Relaxed structures: CsCl

In CsCl, a fraction x of the Cl atoms was replaced by Br. Every composition used one cell of 6 atoms with 3 of these sites, and the atoms and the lattice relaxed.

Cs3BrCl2 (P-3m1), relaxed in PBEsol (VASP):
{"group": "P-3m1", "cell": {"a": 5.841, "c": 7.179}, "sites": [["Br", "1b", 0, 0, 0.5], ["Cl", "2d", "1/3", "2/3", 0.1661], ["Cs", "1a", 0, 0, 0], ["Cs", "2d", "1/3", "2/3", 0.6761]]}

Cs3BrCl2 (P-3m1), relaxed in LDA (Quantum ESPRESSO):
{"group": "P-3m1", "cell": {"a": 5.678, "c": 6.996}, "sites": [["Br", "1b", 0, 0, 0.5], ["Cl", "2d", "1/3", "2/3", 0.1671], ["Cs", "1a", 0, 0, 0], ["Cs", "2d", "1/3", "2/3", 0.6768]]}

Cs3Br2Cl (P-3m1), relaxed in LDA (Quantum ESPRESSO):
{"group": "P-3m1", "cell": {"a": 5.763, "c": 7.085}, "sites": [["Br", "2d", "1/3", "2/3", 0.165], ["Cl", "1b", 0, 0, 0.5], ["Cs", "1a", 0, 0, 0], ["Cs", "2d", "1/3", "2/3", 0.6589]]}
